Relaxed structures: In2PI

Hydrostatic pressure was applied to In2PI. The atoms and the lattice relaxed at each pressure.

In2PI (R3m), unstable to distortion according to a learned potential, relaxed in PBE+D3(BJ) (GPAW):
{"group": "R3m", "cell": {"a": 4.201, "c": 26.285}, "sites": [["I", "3a", 0, 0, 0.2152], ["In", "3a", 0, 0, 0.0697], ["In", "3a", 0, 0, 0.9542], ["P", "3a", 0, 0, 0.7608]]}

In2PI (R3m), at 0.5 GPa, relaxed in PBE+D3(BJ) (GPAW):
{"group": "R3m", "cell": {"a": 4.178, "c": 25.979}, "sites": [["I", "3a", 0, 0, 0.7856], ["In", "3a", 0, 0, 0.0459], ["In", "3a", 0, 0, 0.9304], ["P", "3a", 0, 0, 0.2381]]}

In2PI (R3m), at 1 GPa, relaxed in PBE+D3(BJ) (GPAW):
{"group": "R3m", "cell": {"a": 4.156, "c": 25.737}, "sites": [["I", "3a", 0, 0, 0.7863], ["In", "3a", 0, 0, 0.046], ["In", "3a", 0, 0, 0.9305], ["P", "3a", 0, 0, 0.2372]]}

In2PI (R3m), at 2 GPa, relaxed in PBE+D3(BJ) (GPAW):
{"group": "R3m", "cell": {"a": 4.113, "c": 25.367}, "sites": [["I", "3a", 0, 0, 0.2127], ["In", "3a", 0, 0, 0.069], ["In", "3a", 0, 0, 0.9538], ["P", "3a", 0, 0, 0.7645]]}
